Relaxed structures: MnZnTe2

The crystal structure of MnZnTe2 was changed from P-3m1 to P-4m2 or R3m. The composition was held, and the atoms and the lattice relaxed within each structure's symmetry.

MnZnTe2 (P-4m2), spin-polarized, not the ground state, relaxed in PBEsol (GPAW):
{"group": "P-4m2", "cell": {"a": 4.33, "c": 6.167}, "sites": [["Mn", "1a", 0, 0, 0], ["Te", "2g", 0, 0.5, 0.2561], ["Zn", "1c", 0.5, 0.5, 0.5]]}
